Relaxed structures: PNbS4

In PNbS4, one Nb atom in 8 was replaced by Mo, Sn or W. All runs used one cell of 48 atoms, in which the atoms and the lattice relaxed.

Mo substituting for Nb in PNbS4 (I-4), 1 in 8, spin-polarized, relaxed in PBEsol:
{"group": "I-4", "cell": {"a": 11.253, "c": 18.464}, "sites": [["Mo", "2d", 0, 0.5, 0.75], ["Nb", "2c", 0, 0.5, 0.25], ["Nb", "4e", 0, 0, 0.2473], ["Nb", "8g", 0.2479, 0.7502, 0.4973], ["P", "8g", 0.0014, 0.2525, 0.8747], ["P", "8g", 0.002, 0.2475, 0.3743], ["S", "8g", 0.1091, 0.6361, 0.8111], ["S", "8g", 0.1108, 0.8657, 0.4351], ["S", "8g", 0.1115, 0.6371, 0.3142], ["S", "8g", 0.1138, 0.8615, 0.9333], ["S", "8g", 0.114, 0.135, 0.3114], ["S", "8g", 0.1148, 0.1378, 0.8146], ["S", "8g", 0.1154, 0.3642, 0.9379], ["S", "8g", 0.1158, 0.3595, 0.437]]}

W substituting for Nb in PNbS4 (I-4), 1 in 8, relaxed in PBEsol:
{"group": "I-4", "cell": {"a": 11.222, "c": 18.687}, "sites": [["Nb", "2c", 0, 0.5, 0.25], ["Nb", "4e", 0, 0, 0.2463], ["Nb", "8g", 0.2481, 0.2495, 0.5057], ["P", "8g", 0.0017, 0.2458, 0.3739], ["P", "8g", 0.0067, 0.2502, 0.8761], ["S", "8g", 0.1069, 0.6302, 0.8138], ["S", "8g", 0.111, 0.6363, 0.3147], ["S", "8g", 0.1122, 0.8628, 0.9318], ["S", "8g", 0.1129, 0.8686, 0.4322], ["S", "8g", 0.1143, 0.1322, 0.3114], ["S", "8g", 0.1166, 0.3579, 0.4377], ["S", "8g", 0.1181, 0.1367, 0.8145], ["S", "8g", 0.1199, 0.3628, 0.9402], ["W", "2d", 0, 0.5, 0.75]]}
